Computed properties of MgZn4S5 (R-3m)

This crystal was modelled from MgZn4O5 (R-3m; itself made from ZnO by substitution) by replacing O by S.

The geometry is from r2SCAN (our DFT code, 500 eV cutoff) under symmetry constraints. Single-point runs followed with G0W0@r2SCAN (VASP). Values from PBEsol (our DFT code) follow a separate relaxation.

Computing times, on virtual CPUs of a shared AMD EPYC server
Method | k-points | One run
r2SCAN (our DFT code) | 9×9×9 | 76 s on 1 CPU
r2SCAN (VASP) | 9×9×9 | not given
PBEsol (our DFT code) | 9×9×9 | 68 s on 1 CPU
mBEEF (VASP) | 9×9×9 | not given
DSH (VASP) | 5×5×5 | not given
HSE06 (our DFT code) | 5×5×5 | 44 s on 2 CPUs
G0W0@r2SCAN (VASP) | 4×4×4 | not given
One run is the wall time to compute the 10-atom cell from scratch, at fixed geometry with those k-points, plus any analysis of its bands, orbitals and charges, which differs between methods. One run of DSH (VASP) leaves out the run for its permittivity.

A machine-learned potential finds that this structure, once disturbed, distorts and gains at least 101 meV per atom. The G0W0@r2SCAN gap is rough, as its basis and k-mesh aren't fully converged. The formation energy's elemental references include the S8 molecule.

Property | Method and value
Band gap (eV) | r2SCAN gives 0.62, G0W0@r2SCAN gives 1.27, PBEsol gives 0.07
Formation energy (eV/atom) | r2SCAN gives −0.882, PBEsol gives −0.739
Volume per atom (Å³) | r2SCAN gives 16.50, PBEsol gives 16.12
Bulk modulus (GPa) | PBEsol gives 94
Harmonic-mean electron mass (m_e) | r2SCAN gives 0.239

In r2SCAN the gap is indirect; the valence edge is mainly S p; the conduction edge is mainly Zn s. The hybrid DSH in the program VASP disagrees on the band gap, giving 1.75 eV.

At 0 K, PBEsol finds it unstable, with imaginary vibration at the zone centre (down to 109i cm⁻¹).

Trigonal, R-3m (No. 166, hexagonal axes), with a = 3.601 Å, c = 44.062 Å
S 3a (0, 0, 0), 6c (0, 0, 0.3995), 6c (0, 0, 0.2014)
Mg 3b (0, 0, 1/2)
Zn 6c (0, 0, 0.3003), 6c (0, 0, 0.0992)

Mg has 6 S at 2.58 Å; Zn has 6 S at 2.53 to 2.54 Å.